Computed properties of ReNiBi (F-43m)

ReNiBi was built from ReNiSb (F-43m; itself made from CuMnSb by substitution) by replacing Sb by Bi.

Method
Structure relaxed by PBEsol in the program VASP. Also run on that structure: PBE (Quantum ESPRESSO). Relaxed separately: the machine-learned potential MACE-MPA-0 and rSCAN (GPAW).

Computing times, on virtual CPUs of a shared server
Method | k-points | One run
PBEsol (VASP) | 10×10×10 | not given
PBE (Quantum ESPRESSO) | 10×10×10 | 5 min on 2 CPUs
rSCAN (GPAW) | 10×10×10 | not given
MACE-MPA-0 | n/a | under 1 s on 1 CPU
One run is the wall time to compute the 3-atom cell from scratch, at fixed geometry with those k-points, plus any analysis of its bands, orbitals and charges, which differs between methods.

The density of states is a broadened average over interpolated bands, and can be 20% or more from the value at the Fermi level itself. Bulk ReNiBi was computed with parallel spins. At its relaxed geometry under PBEsol, the lower of two antiparallel starts ends about 25 meV per magnetic atom higher, and no other order was tried.

Structure
{"space_group": "F-43m (No. 216)", "abc_angstrom": [6.03, 6.03, 6.03], "angles": [90, 90, 90], "sites": [["Ni", "4c", 0.25, 0.25, 0.25], ["Bi", "4a", 0, 0, 0], ["Re", "4b", 0, 0, 0.5]]}

Stability
At 0 K, PBEsol finds no imaginary vibration at the zone centre. In PBEsol it is unstable against its elements.

Properties
Property | Method and value
Formation energy (eV/atom) | PBEsol gives 0.989, MACE-MPA-0 gives 0.954
Spin moment per atom (μB) | PBEsol gives 0.92, rSCAN gives 1.20, PBE gives 0.93
Volume per atom (Å³) | PBEsol gives 18.27, MACE-MPA-0 gives 18.36
Bulk modulus (GPa) | MACE-MPA-0 gives 124
Density of states at E_F (states/eV per atom) | PBEsol gives 1.30, rSCAN gives 0.50, PBE gives 1.17
Shear modulus (GPa) | MACE-MPA-0 gives 14

It has no band gap in PBEsol, and the states at the Fermi level are mainly Re d and Ni d. Local-orbital RPBE in the program SIESTA disagrees on the volume per atom, giving 19.73 Å³.